Relaxed structures from a DFT study of interstitial Cr in BAs (F-43m); neutral

They can include metastable forms, forms that only their symmetry keeps from distorting, and reference structures, such as a clean host or a free molecule. Many lattices were held, and may come from another functional.

A supercell with the defect (32 As, 32 B and 1 Cr atoms), relaxed in r2SCAN:
65
Lattice="0 9.573 0 -9.573 0 0 0 0 9.573" pbc="T T T"
B -7.166 2.407 0.012
B -2.412 2.41 0.015
B -0.016 4.805 0.015
B -7.163 7.161 0.015
B -4.768 9.557 0.015
B -0.014 9.559 0.012
As -3.59 1.197 1.207
As -5.981 3.592 1.197
As -1.2 3.594 1.199
As -8.376 5.983 1.207
As -3.59 5.983 1.194
As -5.979 8.373 1.199
As -1.199 8.374 1.197
As -8.376 1.197 1.292
B -2.394 0.003 2.393
B -4.786 2.39 2.393
B -0.016 2.41 2.411
B -7.183 4.787 2.393
B -2.394 4.788 2.393
B -9.57 7.179 2.393
B -4.785 7.179 2.393
B -7.163 9.557 2.411
As -5.971 1.197 3.589
As -1.208 1.197 3.589
As -8.376 3.602 3.589
As -3.59 3.589 3.588
As -5.984 5.983 3.588
As -1.196 5.983 3.588
As -8.376 8.365 3.589
As -3.59 8.377 3.588
B -4.785 0.003 4.784
B -7.163 2.41 4.766
B -2.394 2.39 4.784
B -9.57 4.788 4.784
B -4.785 4.788 4.784
B -7.183 7.179 4.784
B -2.394 7.179 4.784
B -0.016 9.557 4.766
As -8.376 1.197 5.886
As -3.59 1.197 5.97
As -5.98 3.593 5.978
As -1.199 3.592 5.979
As -8.376 5.983 5.97
As -3.59 5.983 5.982
As -5.981 8.374 5.979
As -1.2 8.373 5.978
B -4.768 2.41 7.162
B -0.014 2.407 7.164
B -7.163 4.805 7.162
B -2.394 4.788 7.181
B -4.786 7.179 7.181
B -0.016 7.161 7.162
B -7.166 9.559 7.165
B -2.412 9.557 7.162
Cr -8.376 1.197 8.375
As -5.887 1.196 8.375
As -1.293 1.197 8.375
As -3.59 3.602 8.375
As -8.376 3.686 8.375
As -5.971 5.983 8.375
As -1.208 5.983 8.375
As -8.376 8.28 8.375
As -3.59 8.365 8.375
B -4.786 4.787 9.569
B -2.394 7.179 9.569

A supercell with the defect (108 As, 108 B and 1 Cr atoms), relaxed in r2SCAN:
217
Lattice="0 14.3596 0 -14.3596 0 0 0 0 14.3596" pbc="T T T"
B -4.786 0.001 -0.001
B -11.952 2.408 0.016
B -7.179 2.393 0
B -2.416 2.413 0.019
B -4.793 4.793 0.001
B -0.02 4.809 0.02
B -11.967 7.18 0
B -7.178 7.182 0
B -2.399 7.187 0.001
B -9.566 9.567 0.001
B -4.787 9.572 0
B 0.001 9.573 -0.001
B -11.946 11.944 0.019
B -7.173 11.96 0.001
B -9.55 14.339 0.02
B -0.011 14.349 0.011
As -8.367 1.193 1.206
As -3.599 1.199 1.206
As -10.766 3.594 1.2
As -5.986 3.591 1.198
As -1.203 3.595 1.203
As -13.166 5.992 1.206
As -8.375 5.985 1.197
As -3.593 5.986 1.198
As -10.768 8.374 1.198
As -5.983 8.377 1.198
As -1.198 8.379 1.198
As -13.16 10.761 1.206
As -8.374 10.767 1.198
As -3.591 10.769 1.196
As -10.765 13.157 1.203
As -5.981 13.161 1.198
As -1.198 13.161 1.199
As -13.162 1.198 1.298
B -7.173 -0.001 2.399
B -2.396 0.005 2.396
B -9.569 2.39 2.396
B -4.793 2.395 2.399
B -0.019 2.413 2.416
B -11.97 4.79 2.396
B -7.181 4.787 2.393
B -2.397 4.79 2.397
B -9.572 7.179 2.393
B -4.787 7.181 2.394
B -0.001 7.187 2.399
B -11.965 9.567 2.399
B -7.178 9.572 2.394
B -2.393 9.575 2.393
B -14.355 11.964 2.396
B -9.569 11.963 2.397
B -4.785 11.966 2.393
B -11.946 14.34 2.416
As -10.76 1.193 3.599
As -5.983 1.196 3.595
As -1.206 1.199 3.599
As -13.166 3.599 3.599
As -8.376 3.59 3.591
As -3.593 3.591 3.593
As -10.77 5.984 3.591
As -5.984 5.984 3.59
As -1.198 5.986 3.593
As -13.163 8.376 3.595
As -8.376 8.376 3.59
As -3.59 8.377 3.59
As -10.769 10.767 3.593
As -5.982 10.769 3.59
As -1.196 10.769 3.591
As -13.16 13.154 3.599
As -8.374 13.161 3.593
As -3.591 13.163 3.591
B -9.566 -0.001 4.793
B -4.787 0 4.787
B 0.001 0.001 4.786
B -11.966 2.393 4.786
B -7.178 2.394 4.788
B -2.399 2.395 4.793
B -9.572 4.787 4.785
B -4.787 4.788 4.787
B -0.001 4.793 4.793
B -11.966 7.181 4.788
B -7.179 7.18 4.786
B -2.394 7.181 4.787
B -9.571 9.572 4.787
B -4.786 9.573 4.786
B 0 9.572 4.787
B -11.965 11.961 4.793
B -7.178 11.965 4.787
B -2.393 11.966 4.785
As -13.163 1.196 5.983
As -8.371 1.196 5.983
As -3.595 1.196 5.983
As -10.769 3.591 5.981
As -5.983 3.591 5.983
As -1.198 3.591 5.986
As -13.163 5.988 5.983
As -8.376 5.984 5.983
As -3.59 5.984 5.984
As -10.769 8.376 5.983
As -5.983 8.376 5.983
As -1.198 8.377 5.983
As -13.163 10.764 5.983
As -8.376 10.769 5.984
As -3.59 10.769 5.982
As -10.768 13.161 5.986
As -5.983 13.162 5.983
As -1.198 13.161 5.981
B -11.967 0 7.179
B -7.178 0 7.178
B -2.399 -0.001 7.173
B -9.567 2.395 7.173
B -4.788 2.394 7.178
B 0 2.393 7.179
B -11.965 4.792 7.173
B -7.179 4.788 7.179
B -2.393 4.787 7.181
B -9.571 7.181 7.179
B -4.786 7.18 7.179
B 0 7.182 7.178
B -11.966 9.572 7.178
B -7.179 9.573 7.179
B -2.394 9.572 7.178
B -9.572 11.966 7.181
B -4.787 11.965 7.178
B -0.001 11.96 7.173
As -10.761 1.199 8.368
As -5.983 1.196 8.371
As -1.206 1.193 8.367
As -13.16 3.598 8.368
As -8.374 3.591 8.374
As -3.591 3.59 8.376
As -10.769 5.986 8.374
As -5.983 5.984 8.376
As -1.197 5.985 8.375
As -13.163 8.376 8.371
As -8.376 8.377 8.376
As -3.59 8.376 8.376
As -10.77 10.768 8.376
As -5.984 10.769 8.376
As -1.198 10.767 8.374
As -13.166 13.153 8.367
As -8.375 13.163 8.375
As -3.593 13.161 8.374
B -9.569 0.004 9.569
B -4.793 -0.001 9.566
B -11.948 2.412 9.551
B -7.173 2.395 9.567
B -2.396 2.39 9.569
B -14.356 4.79 9.569
B -9.57 4.79 9.57
B -4.785 4.787 9.572
B -11.965 7.186 9.567
B -7.179 7.181 9.571
B -2.393 7.179 9.572
B -9.572 9.574 9.572
B -4.787 9.572 9.571
B -0.001 9.567 9.566
B -11.97 11.963 9.569
B -7.181 11.966 9.572
B -2.397 11.963 9.569
B -0.02 14.339 9.55
As -13.166 1.194 10.671
As -8.368 1.199 10.761
As -3.599 1.193 10.76
As -10.765 3.594 10.765
As -5.981 3.591 10.769
As -1.2 3.594 10.766
As -13.16 5.992 10.761
As -8.374 5.986 10.769
As -3.591 5.984 10.77
As -10.769 8.379 10.769
As -5.983 8.376 10.769
As -1.198 8.374 10.768
As -13.166 10.76 10.76
As -8.376 10.768 10.77
As -3.593 10.767 10.769
As -10.766 13.159 10.766
As -5.986 13.161 10.768
As -1.203 13.157 10.765
B -9.551 2.412 11.948
B -11.948 4.808 11.948
B -0.019 11.944 11.946
B -2.416 14.34 11.946
B -7.179 0 11.967
B -4.786 2.393 11.966
B -0.016 2.408 11.952
B -7.173 4.792 11.965
B -2.396 4.79 11.97
B -9.567 7.186 11.965
B -4.788 7.181 11.966
B 0 7.18 11.967
B -11.966 9.573 11.966
B -7.178 9.572 11.966
B -2.399 9.567 11.965
B -9.569 11.963 11.97
B -4.793 11.961 11.965
B -11.952 14.343 11.952
Cr -13.167 1.193 13.167
As -10.671 1.194 13.166
As -5.983 1.196 13.163
As -1.298 1.198 13.162
As -8.368 3.598 13.16
As -3.599 3.599 13.166
As -13.166 3.689 13.166
As -10.761 5.992 13.16
As -5.983 5.988 13.163
As -1.206 5.992 13.166
As -13.163 8.376 13.163
As -8.371 8.376 13.163
As -3.595 8.376 13.163
As -10.76 10.76 13.166
As -5.983 10.764 13.163
As -1.206 10.761 13.16
As -13.162 13.062 13.162
As -8.367 13.153 13.166
As -3.599 13.154 13.16
B -9.569 4.79 14.356
B -2.396 11.964 14.355

A supercell with the defect (32 As, 32 B and 1 Cr atoms), relaxed in HSE06 with r2SCAN's correction to the forces for the k-mesh:
65
Lattice="0 9.5368 0 -9.5368 0 0 0 0 9.5368" pbc="T T T"
B -7.137 2.4 0.011
B -2.402 2.401 0.015
B -0.015 4.788 0.015
B -7.136 7.135 0.015
B -4.748 9.522 0.015
B -0.015 9.522 0.015
As -3.577 1.191 1.205
As -5.958 3.578 1.196
As -1.195 3.578 1.195
As -8.345 5.96 1.205
As -3.578 5.959 1.192
As -5.959 8.342 1.195
As -1.198 8.339 1.198
As -8.346 1.191 1.287
B -2.385 0.004 2.385
B -4.766 2.383 2.384
B -0.015 2.401 2.402
B -7.154 4.77 2.384
B -2.384 4.77 2.384
B -9.533 7.152 2.385
B -4.767 7.153 2.384
B -7.136 9.522 2.402
As -5.95 1.191 3.577
As -1.205 1.192 3.577
As -8.345 3.587 3.577
As -3.577 3.574 3.577
As -5.962 5.959 3.577
As -1.192 5.959 3.578
As -8.345 8.332 3.577
As -3.578 8.344 3.578
B -7.135 2.402 4.749
B -0.015 9.522 4.748
B -4.767 0.004 4.767
B -2.384 2.383 4.766
B -9.533 4.77 4.767
B -4.767 4.77 4.767
B -7.154 7.152 4.766
B -2.384 7.153 4.767
As -8.345 1.192 5.867
As -3.577 1.192 5.95
As -5.959 3.578 5.959
As -1.196 3.578 5.958
As -8.345 5.959 5.95
As -3.577 5.959 5.962
As -5.958 8.34 5.958
As -1.195 8.342 5.959
B -4.749 2.402 7.135
B -0.011 2.4 7.137
B -7.135 4.788 7.135
B -0.015 7.135 7.136
B -7.137 9.525 7.137
B -2.402 9.522 7.136
B -2.384 4.77 7.154
B -4.766 7.152 7.154
Cr -8.344 1.193 8.344
As -5.867 1.192 8.345
As -1.287 1.191 8.346
As -3.577 3.587 8.345
As -8.345 3.67 8.345
As -5.95 5.959 8.345
As -1.205 5.96 8.345
As -8.346 8.25 8.346
As -3.577 8.332 8.345
B -4.767 4.77 9.533
B -2.385 7.152 9.533

A supercell with the defect (32 As, 32 B and 1 Cr atoms), relaxed in PBEsol with r2SCAN's correction to the forces for the k-mesh:
65
Lattice="0 9.5552 0 -9.5552 0 0 0 0 9.5552" pbc="T T T"
B -7.151 2.404 0.016
B -2.405 2.408 0.017
B -0.017 4.796 0.017
B -7.148 7.15 0.017
B -4.759 9.538 0.017
B -0.011 9.545 0.011
As -3.584 1.194 1.207
As -5.97 3.586 1.196
As -1.2 3.586 1.2
As -8.362 5.971 1.207
As -3.583 5.972 1.195
As -5.969 8.355 1.2
As -1.196 8.359 1.196
As -8.359 1.196 1.29
B -2.388 0.004 2.388
B -4.776 2.388 2.388
B -0.017 2.408 2.405
B -7.167 4.779 2.388
B -2.389 4.78 2.389
B -9.551 7.167 2.388
B -4.775 7.166 2.389
B -7.148 9.539 2.405
As -5.961 1.194 3.584
As -1.207 1.194 3.584
As -8.362 3.594 3.584
As -3.584 3.582 3.584
As -5.973 5.971 3.584
As -1.195 5.972 3.583
As -8.362 8.349 3.584
As -3.583 8.36 3.583
B -4.775 0.004 4.775
B -7.15 2.406 4.76
B -2.389 2.388 4.776
B -9.551 4.78 4.775
B -4.776 4.779 4.776
B -7.167 7.167 4.776
B -2.389 7.166 4.775
B -0.017 9.538 4.759
As -8.364 1.191 5.881
As -3.584 1.194 5.962
As -5.97 3.585 5.97
As -1.197 3.586 5.97
As -8.362 5.971 5.962
As -3.584 5.971 5.973
As -5.97 8.359 5.97
As -1.2 8.355 5.969
B -4.76 2.406 7.15
B -7.15 4.795 7.15
B -0.016 7.15 7.148
B -2.405 9.539 7.148
B -0.016 2.404 7.151
B -2.389 4.78 7.167
B -4.776 7.167 7.167
B -7.151 9.54 7.151
Cr -8.363 1.193 8.363
As -5.881 1.191 8.364
As -1.29 1.196 8.359
As -3.584 3.594 8.362
As -8.364 3.674 8.364
As -5.961 5.971 8.362
As -1.207 5.971 8.362
As -8.359 8.265 8.359
As -3.584 8.348 8.362
B -4.775 4.78 9.551
B -2.388 7.167 9.551
